Relaxed structures: WMo3SSe7

In WMo3SSe7, one Se atom in 21 (site 1 of 7) was replaced by Br, I or Bi. All runs used one cell of 36 atoms, in which the atoms and the lattice relaxed.

WMo3SSe7 (P3m1), relaxed in PBE+D3(BJ) (VASP):
{"group": "P3m1", "cell": {"a": 3.262, "c": 25.323}, "sites": [["Mo", "1a", 0, 0, 0.1232], ["Mo", "1a", 0, 0, 0.628], ["Mo", "1c", "2/3", "1/3", 0.8708], ["S", "1a", 0, 0, 0.811], ["Se", "1a", 0, 0, 0.3087], ["Se", "1a", 0, 0, 0.4425], ["Se", "1a", 0, 0, 0.9376], ["Se", "1c", "2/3", "1/3", 0.0569], ["Se", "1c", "2/3", "1/3", 0.1897], ["Se", "1c", "2/3", "1/3", 0.5616], ["Se", "1c", "2/3", "1/3", 0.6944], ["W", "1c", "2/3", "1/3", 0.3756]]}

Br substituting for Se (site 1 of 7) in WMo3SSe7 (P3m1), 1 in 21, relaxed in PBE+D3(BJ) (VASP):
{"group": "P31m", "cell": {"a": 5.643, "c": 25.366}, "sites": [["Br", "1a", 0, 0, 0.5601], ["Mo", "1a", 0, 0, 0.8712], ["Mo", "2b", "1/3", "2/3", 0.8711], ["Mo", "3c", 0, 0.6531, 0.629], ["Mo", "3c", 0, 0.6664, 0.123], ["S", "3c", 0, 0.6669, 0.8113], ["Se", "1a", 0, 0, 0.0567], ["Se", "1a", 0, 0, 0.1894], ["Se", "1a", 0, 0, 0.6936], ["Se", "2b", "1/3", "2/3", 0.0567], ["Se", "2b", "1/3", "2/3", 0.1894], ["Se", "2b", "1/3", "2/3", 0.5609], ["Se", "2b", "1/3", "2/3", 0.6969], ["Se", "3c", 0, 0.6664, 0.938], ["Se", "3c", 0, 0.6664, 0.3081], ["Se", "3c", 0, 0.6665, 0.4419], ["W", "1a", 0, 0, 0.3749], ["W", "2b", "1/3", "2/3", 0.375]]}

I substituting for Se (site 1 of 7) in WMo3SSe7 (P3m1), 1 in 21, relaxed in PBE+D3(BJ) (VASP):
{"group": "P31m", "cell": {"a": 5.655, "c": 25.514}, "sites": [["I", "1a", 0, 0, 0.5555], ["Mo", "1a", 0, 0, 0.8723], ["Mo", "2b", "1/3", "2/3", 0.8722], ["Mo", "3c", 0, 0.6517, 0.6316], ["Mo", "3c", 0, 0.6665, 0.1225], ["S", "3c", 0, 0.667, 0.8129], ["Se", "1a", 0, 0, 0.0567], ["Se", "1a", 0, 0, 0.1884], ["Se", "1a", 0, 0, 0.6949], ["Se", "2b", "1/3", "2/3", 0.0567], ["Se", "2b", "1/3", "2/3", 0.1884], ["Se", "2b", "1/3", "2/3", 0.5638], ["Se", "2b", "1/3", "2/3", 0.699], ["Se", "3c", 0, 0.6652, 0.4392], ["Se", "3c", 0, 0.6665, 0.9387], ["Se", "3c", 0, 0.6668, 0.3064], ["W", "1a", 0, 0, 0.3729], ["W", "2b", "1/3", "2/3", 0.3727]]}

Bi substituting for Se (site 1 of 7) in WMo3SSe7 (P3m1), 1 in 21, relaxed in PBE+D3(BJ) (VASP):
{"group": "P31m", "cell": {"a": 5.645, "c": 25.681}, "sites": [["Bi", "1a", 0, 0, 0.5499], ["Mo", "1a", 0, 0, 0.873], ["Mo", "2b", "1/3", "2/3", 0.8729], ["Mo", "3c", 0, 0.6635, 0.6343], ["Mo", "3c", 0, 0.6667, 0.122], ["S", "3c", 0, 0.6669, 0.814], ["Se", "1a", 0, 0, 0.0565], ["Se", "1a", 0, 0, 0.1875], ["Se", "1a", 0, 0, 0.6981], ["Se", "2b", "1/3", "2/3", 0.0565], ["Se", "2b", "1/3", "2/3", 0.1875], ["Se", "2b", "1/3", "2/3", 0.5675], ["Se", "2b", "1/3", "2/3", 0.7], ["Se", "3c", 0, 0.6647, 0.437], ["Se", "3c", 0, 0.6666, 0.9389], ["Se", "3c", 0, 0.6674, 0.3049], ["W", "1a", 0, 0, 0.3713], ["W", "2b", "1/3", "2/3", 0.3707]]}
